Relaxed structures: TiH2

Films of TiH2 with (110) faces were cut to different thicknesses. Each has the bulk's composition, and bare surfaces. The in-plane lattice was held at the bulk's, and all atoms relaxed.

The (110) surface of TiH2 (Fm-3m), 4.7 Å film, relaxed in PBE:
9
Lattice="4.4227 0 0 0 3.1273 0 0 0 16.1273" pbc="T T F"
H 1.111 0 6.421
H 3.312 0 6.421
Ti 2.211 1.564 6.766
Ti 0 0 8.064
H 0.972 1.564 8.064
H 3.45 1.564 8.064
Ti 2.211 1.564 9.361
H 1.111 0 9.706
H 3.312 0 9.706

The (110) surface of TiH2 (Fm-3m), 7.8 Å film, relaxed in PBE:
15
Lattice="4.4227 0 0 0 3.1273 0 0 0 19.2547" pbc="T T F"
H 1.129 0 6.431
H 3.293 0 6.431
Ti 2.211 1.564 6.803
Ti 0 0 7.997
H 1.029 1.564 8.153
H 3.394 1.564 8.153
H 1.064 0 9.627
H 3.359 0 9.627
Ti 2.211 1.564 9.627
H 1.029 1.564 11.102
H 3.394 1.564 11.102
Ti 0 0 11.258
Ti 2.211 1.564 12.452
H 1.129 0 12.824
H 3.293 0 12.824

The (110) surface of TiH2 (Fm-3m), 10.9 Å film, relaxed in PBE:
21
Lattice="4.4227 0 0 0 3.1273 0 0 0 22.382" pbc="T T F"
H 1.129 0 6.442
H 3.294 0 6.442
Ti 2.211 1.564 6.811
Ti 0 0 8.003
H 1.045 1.564 8.173
H 3.378 1.564 8.173
H 1.086 0 9.637
H 3.336 0 9.637
Ti 2.211 1.564 9.671
Ti 0 0 11.191
H 1.077 1.564 11.191
H 3.346 1.564 11.191
H 1.086 0 12.744
H 3.336 0 12.744
Ti 2.211 1.564 12.711
H 1.045 1.564 14.209
H 3.378 1.564 14.209
Ti 0 0 14.379
Ti 2.211 1.564 15.571
H 1.129 0 15.94
H 3.294 0 15.94

The (110) surface of TiH2 (Fm-3m), 14.1 Å film, relaxed in PBE:
27
Lattice="4.4227 0 0 0 3.1273 0 0 0 25.5093" pbc="T T F"
H 1.129 0 6.451
H 3.294 0 6.451
Ti 2.211 1.564 6.819
Ti 0 0 8.011
H 1.044 1.564 8.18
H 3.379 1.564 8.18
H 1.088 0 9.649
H 3.335 0 9.649
Ti 2.211 1.564 9.674
Ti 0 0 11.197
H 1.09 1.564 11.209
H 3.332 1.564 11.209
H 1.107 0 12.755
H 3.316 0 12.755
Ti 2.211 1.564 12.755
Ti 0 0 14.312
H 1.09 1.564 14.3
H 3.332 1.564 14.3
Ti 2.211 1.564 15.836
H 1.088 0 15.86
H 3.335 0 15.86
H 1.044 1.564 17.329
H 3.379 1.564 17.329
Ti 0 0 17.499
Ti 2.211 1.564 18.69
H 1.129 0 19.059
H 3.294 0 19.059
